Relaxed structures: WRu12

In WRu12, one Ru atom in 24 was replaced by Mn or Au. All runs used one cell of 26 atoms, in which the atoms and the lattice relaxed.

WRu12 (Im-3), relaxed in PBEsol:
{"group": "Im-3", "cell": {"a": 7.141}, "sites": [["Ru", "24g", 0, 0.3197, 0.1867], ["W", "2a", 0, 0, 0]]}

Mn substituting for Ru in WRu12 (Im-3), 1 in 24, spin-polarized, relaxed in r2SCAN:
26
Lattice="-0.0186 7.1909 0 7.1637 -0.0185 0 0 0 -7.1656" pbc="T T T"
Ru 3.605 2.227 -5.878
Ru 3.558 4.93 -5.864
Ru 2.274 0 -5.819
Ru 4.852 7.173 -5.826
Ru 0 1.36 -4.891
Ru 1.284 3.583 -4.944
Ru 5.848 3.592 -4.912
Ru 7.142 5.82 -4.867
Ru 2.231 1.293 -3.583
Ru 4.939 1.275 -3.583
W 3.55 3.572 -3.583
Ru 2.218 5.879 -3.583
Ru 4.892 5.894 -3.583
Ru 0 1.36 -2.275
Ru 5.848 3.592 -2.253
Ru 7.142 5.82 -2.299
Ru 1.284 3.583 -2.221
Ru 2.274 0 -1.346
Ru 3.605 2.227 -1.288
Ru 3.558 4.93 -1.301
Ru 4.852 7.173 -1.339
Mn 1.385 2.298 0
Ru 5.868 2.319 0
Ru 1.326 4.916 0
Ru 5.786 4.893 0
W 7.138 7.12 0

Mn substituting for Ru in WRu12 (Im-3), 1 in 24, spin-polarized, relaxed in PBEsol:
26
Lattice="-0.0164 7.1411 0 7.1182 -0.0163 0 0 0 -7.1293" pbc="T T T"
Ru 3.547 2.228 -5.872
Ru 2.264 0.002 -5.797
Ru 4.841 0.002 -5.808
Ru 3.541 4.901 -5.833
Ru 7.114 1.315 -4.864
Ru 1.271 3.534 -4.919
Ru 5.813 3.563 -4.892
Ru -0.011 5.798 -4.85
Ru 2.225 1.278 -3.565
Ru 4.888 1.285 -3.565
W 3.535 3.561 -3.565
Ru 2.208 5.842 -3.565
Ru 4.868 5.859 -3.565
Ru 7.114 1.315 -2.265
Ru -0.011 5.798 -2.279
Ru 1.271 3.534 -2.21
Ru 5.813 3.563 -2.238
Ru 2.264 0.002 -1.333
Ru 4.841 0.002 -1.321
Ru 3.547 2.228 -1.258
Ru 3.541 4.901 -1.297
Mn 1.362 2.31 0
Ru 5.85 2.288 0
Ru 1.317 4.81 0
Ru 5.766 4.88 0
W 0.005 7.12 0

Au substituting for Ru in WRu12 (Im-3), 1 in 24, relaxed in r2SCAN:
26
Lattice="-0.0118 7.2027 0 7.1971 -0.0118 0 0 0 -7.1889" pbc="T T T"
Ru 3.585 4.938 -5.899
Ru 3.649 2.231 -5.837
Ru 2.277 7.183 -5.838
Ru 4.882 7.17 -5.835
Ru 0.003 1.378 -4.882
Ru 5.883 3.599 -4.933
Ru 1.304 3.654 -4.906
Ru 7.172 5.848 -4.882
Ru 2.247 1.301 -3.594
Ru 4.972 1.259 -3.594
W 3.597 3.568 -3.594
Ru 2.258 5.902 -3.594
Ru 4.927 5.884 -3.594
Ru 0.003 1.378 -2.307
Ru 5.883 3.599 -2.256
Ru 1.304 3.654 -2.283
Ru 7.172 5.848 -2.307
Ru 3.649 2.231 -1.351
Ru 2.277 7.183 -1.35
Ru 4.882 7.17 -1.354
Ru 3.585 4.938 -1.29
Au 1.348 2.271 0
Ru 5.818 2.301 0
Ru 5.82 4.876 0
Ru 1.338 4.985 0
W 7.144 7.132 0

Au substituting for Ru in WRu12 (Im-3), 1 in 24, relaxed in PBEsol:
26
Lattice="-0.0111 7.1675 0 7.1637 -0.0111 0 0 0 -7.1534" pbc="T T T"
Ru 3.571 4.908 -5.866
Ru 3.628 2.228 -5.819
Ru 2.269 7.148 -5.814
Ru 4.859 7.138 -5.813
Ru 0.001 1.36 -4.859
Ru 1.297 3.63 -4.88
Ru 5.858 3.58 -4.904
Ru 7.14 5.826 -4.861
Ru 2.244 1.294 -3.577
Ru 4.939 1.261 -3.577
W 3.581 3.557 -3.577
Ru 2.249 5.87 -3.577
Ru 4.9 5.856 -3.577
Ru 0.001 1.36 -2.294
Ru 1.297 3.63 -2.273
Ru 7.14 5.826 -2.292
Ru 5.858 3.58 -2.249
Ru 3.628 2.228 -1.334
Ru 3.571 4.908 -1.288
Ru 2.269 7.148 -1.339
Ru 4.859 7.138 -1.341
Au 1.336 2.265 0
Ru 5.798 2.287 0
Ru 5.801 4.854 0
Ru 1.329 4.96 0
W 7.115 7.105 0
